Relaxed structures: ZnO

The outermost plane of Zn on both faces of a (110) film of ZnO was replaced by Mg, Cu or Cd. The film has 12 atoms in its cell. They relaxed, at the in-plane lattice that an earlier step gave it.

A (110) film of ZnO, about 10 Å thick, with Cu for the outermost Zn, spin-polarized, relaxed in PBE (VASP):
12
Lattice="4.6188 0 0 0 3.266 0 0 0 21.203" pbc="T T F"
O 3.332 0 6.54
Cu 2.527 1.633 6.806
Zn 4.59 0 8.082
O 1.118 1.633 8.15
O 3.458 0 9.773
Zn 2.297 1.633 9.8
Zn 4.606 0 11.403
O 1.149 1.633 11.43
O 3.427 0 13.053
Zn 2.28 1.633 13.121
Cu 0.217 0 14.397
O 1.023 1.633 14.663
